Trigonal V5CN4 from first principles

This crystal was modelled from Nb5CN4 (R-3m; itself made from NbN by substitution) by replacing Nb by V.

Method
The geometry is from r2SCAN (500 eV cutoff) under symmetry constraints. Values from PBEsol and the machine-learned potential PET-MAD-S 1.6 follow a separate relaxation.

Computing times, on virtual CPUs of a shared Intel Xeon (Granite Rapids) server
Method | k-points | One run
r2SCAN | 12×12×12 | 3.9 min on 2 CPUs
PBEsol | 12×12×12 | 2.9 min on 1 CPU
PET-MAD-S 1.6 | n/a | under 1 s on 1 CPU
One run is the wall time to compute the 10-atom cell from scratch, at fixed geometry with those k-points, plus any analysis of its bands, orbitals and charges, which differs between methods.

A machine-learned potential finds that this structure, once disturbed, distorts and gains at least 9 meV per atom. The formation energy's elemental references include diamond-cubic C. The density of states is a broadened average over interpolated bands, and can be 20% or more from the value at the Fermi level itself.

Properties
Property | Method and value
Formation energy (eV/atom) | r2SCAN gives −1.046, PBEsol gives −1.045, PET-MAD-S 1.6 gives −1.068
Volume per atom (Å³) | r2SCAN gives 8.69, PBEsol gives 8.51, PET-MAD-S 1.6 gives 8.70
Bulk modulus (GPa) | PET-MAD-S 1.6 gives 269
Density of states at E_F (states/eV per atom) | r2SCAN gives 0.68, PBEsol gives 0.70

It has no band gap in r2SCAN, and the states at the Fermi level are mainly V d.

Stability
At 0 K, PET-MAD-S 1.6 finds it unstable, with imaginary vibration at the zone centre (down to 90i cm⁻¹).

Structure
The crystal is trigonal (R-3m). Its primitive cell in POSCAR format:
V5CN4
1.0
-2.9096 0 0
1.4548 -2.5198 0
1.4548 0.8399 11.846
C N V
1 4 5
Direct
0 0.5 0.5
0.3991 0.6995 0.0986
0.6009 0.3005 0.9014
0.8019 0.901 0.7029
0.1981 0.099 0.2971
0 0 0
0.2028 0.6014 0.8042
0.3966 0.1983 0.5948
0.6034 0.8017 0.4052
0.7972 0.3986 0.1958